Relaxed structures: W

Films of W with (110) faces were cut to different thicknesses. Each has the bulk's composition, and bare surfaces. The in-plane lattice was held at the bulk's, and all atoms relaxed.

The (110) surface of W (Im-3m), 17.9 Å film, relaxed in PBEsol (GPAW):
8
Lattice="2.732 0 0 -0.9107 2.5757 0 0 0 28.6232" pbc="T T F"
W 0.911 1.288 6.579
W 0 0 8.729
W 0.911 1.288 10.967
W 0 0 13.194
W 0.911 1.288 15.429
W 0 0 17.656
W 0.911 1.288 19.894
W 0 0 22.044
